Crystal record: Sn2Ge13Si (P3m1)

The starting structure is that of Ge (P6_3/mmc), with 1/8 of the Ge replaced by Sn and 1/16 of the Ge replaced by Si in one ordered arrangement.

The geometry is from r2SCAN (VASP, 520 eV cutoff) under symmetry constraints. Values from the machine-learned potential PET-OMat-S follow a separate relaxation.

Computing times, on virtual CPUs of a shared Intel Xeon server
Method | k-points | One run
r2SCAN (VASP) | 8×8×1 | not given
r2SCAN (GPAW) | 8×8×1 | 16 min on 4 CPUs
r2SCAN-L (VASP) | 8×8×1 | not given
r2SCAN+rVV10 (VASP) | 8×8×1 | not given
HSE06 (VASP) | 8×8×1 | not given
PET-OMat-S | n/a | under 1 s on 1 CPU
One run is the wall time to compute the 16-atom cell from scratch, at fixed geometry with those k-points, plus any analysis of its bands, orbitals and charges, which differs between methods. HSE06 (VASP) takes its exact exchange from every second k-point along each axis.

The crystal is trigonal, P3m1 (No. 156), with a = 4.075 Å, c = 26.818 Å. Its sites are Si 1b (1/3, 2/3, 0.6765); Ge 1a (0, 0, 0.2980), 1a (0, 0, 0.4649), 1a (0, 0, 0.0398), 1b (1/3, 2/3, 0.1615), 1c (2/3, 1/3, 0.3279), 1b (1/3, 2/3, 0.0696), 1a (0, 0, 0.7044), 1a (0, 0, 0.7962), 1a (0, 0, 0.9482), 1a (0, 0, 0.5558), 1c (2/3, 1/3, 0.8260), 1c (2/3, 1/3, 0.9185), 1b (1/3, 2/3, 0.5859); Sn 1a (0, 0, 0.1996), 1c (2/3, 1/3, 0.4271). Si has 4 Ge at 2.43 to 2.47 Å; Sn has 4 Ge at 2.56 to 2.66 Å.

At 0 K, PET-OMat-S finds no imaginary vibration in a supercell of 64 atoms. In r2SCAN it is unstable against its elements.

Property | r2SCAN | PET-OMat-S
Formation energy (eV/atom) | 0.053 | 0.041
Volume per atom (Å³) | 24.11 | 25.21
Bulk modulus (GPa) | n/a | 52

It has no band gap in r2SCAN. It has none in HSE06 either.